SrPt2CuSi2 (P-3m1)

The starting structure is a calculated one from the Alexandria database (agm004751854).

How was it computed?
We optimised the atoms and lattice with plane-wave r2SCAN in our DFT code, keeping the symmetry. For comparison we relaxed it with PBEsol (our DFT code) and the machine-learned potential MACE-MPA-0.

Computing times, on virtual CPUs of a shared AMD EPYC server
Method | k-points | One run
r2SCAN (our DFT code) | 11×11×6 | 52 s on 1 CPU
r2SCAN (VASP) | 11×11×6 | not given
PBEsol (our DFT code) | 11×11×6 | 80 s on 1 CPU
r2SCAN+SOC (our DFT code) | 11×11×6 | 1.7 min on 1 CPU
mBEEF (VASP) | 11×11×6 | not given
HSE06 (our DFT code) | 10×10×6 | 37 s on 8 CPUs
HSEsol (our DFT code) | 10×10×6 | 36 s on 8 CPUs
MACE-MPA-0 | n/a | under 1 s on 1 CPU
One run is the wall time to compute the 6-atom cell from scratch, at fixed geometry with those k-points, plus any analysis of its bands, orbitals and charges, which differs between methods.

The density of states is a broadened average over interpolated bands, and can be 20% or more from the value at the Fermi level itself.

Where are the atoms?
{"space_group": "P-3m1 (No. 164)", "abc_angstrom": [4.159, 4.159, 7.271], "angles": [90, 90, 120], "sites": [["Si", "2d", 0.6667, 0.3333, 0.3231], ["Cu", "1b", 0, 0, 0.5], ["Sr", "1a", 0, 0, 0], ["Pt", "2d", 0.3333, 0.6667, 0.3247]]}

What does the calculation predict?
Property | r2SCAN | PBEsol | MACE-MPA-0
Formation energy (eV/atom) | −0.792 | −0.763 | −0.725
Volume per atom (Å³) | 18.15 | 17.81 | 18.49
Bulk modulus (GPa) | n/a | 112 | 100
Density of states at E_F (states/eV per atom) | 0.33 | 0.36 | n/a
Highest phonon at Γ (cm⁻¹) | n/a | 345 | 284

It has no band gap in r2SCAN. It has none in HSE06 or HSEsol either.

What is known of its stability?
At 0 K, PBEsol finds no imaginary vibration at the zone centre.